Relaxed structures: Zn2SSe

Hydrostatic pressure was applied to Zn2SSe. The atoms and the lattice relaxed at each pressure.

Zn2SSe (R3m), at 1.5 GPa, relaxed in r2SCAN (VASP):
{"group": "R3m", "cell": {"a": 3.881, "c": 19.032}, "sites": [["S", "3a", 0, 0, 0.6178], ["Se", "3a", 0, 0, 0.1166], ["Zn", "3a", 0, 0, 0.4962], ["Zn", "3a", 0, 0, 0.9885]]}

Zn2SSe (R3m), at 1.5 GPa, relaxed in PBEsol (GPAW):
{"group": "R3m", "cell": {"a": 3.857, "c": 18.921}, "sites": [["S", "3a", 0, 0, 0.6394], ["Se", "3a", 0, 0, 0.1381], ["Zn", "3a", 0, 0, 0.01], ["Zn", "3a", 0, 0, 0.5178]]}

Zn2SSe (R3m), at 3 GPa, relaxed in r2SCAN (VASP):
{"group": "R3m", "cell": {"a": 3.856, "c": 18.92}, "sites": [["S", "3a", 0, 0, 0.3822], ["Se", "3a", 0, 0, 0.8835], ["Zn", "3a", 0, 0, 0.0115], ["Zn", "3a", 0, 0, 0.5037]]}

Zn2SSe (R3m), at 4.5 GPa, relaxed in r2SCAN (VASP):
{"group": "R3m", "cell": {"a": 3.834, "c": 18.816}, "sites": [["S", "3a", 0, 0, 0.6179], ["Se", "3a", 0, 0, 0.1165], ["Zn", "3a", 0, 0, 0.4963], ["Zn", "3a", 0, 0, 0.9885]]}

Zn2SSe (R3m), at 4.5 GPa, relaxed in PBEsol (GPAW):
{"group": "R3m", "cell": {"a": 3.812, "c": 18.702}, "sites": [["S", "3a", 0, 0, 0.382], ["Se", "3a", 0, 0, 0.8836], ["Zn", "3a", 0, 0, 0.0117], ["Zn", "3a", 0, 0, 0.5036]]}
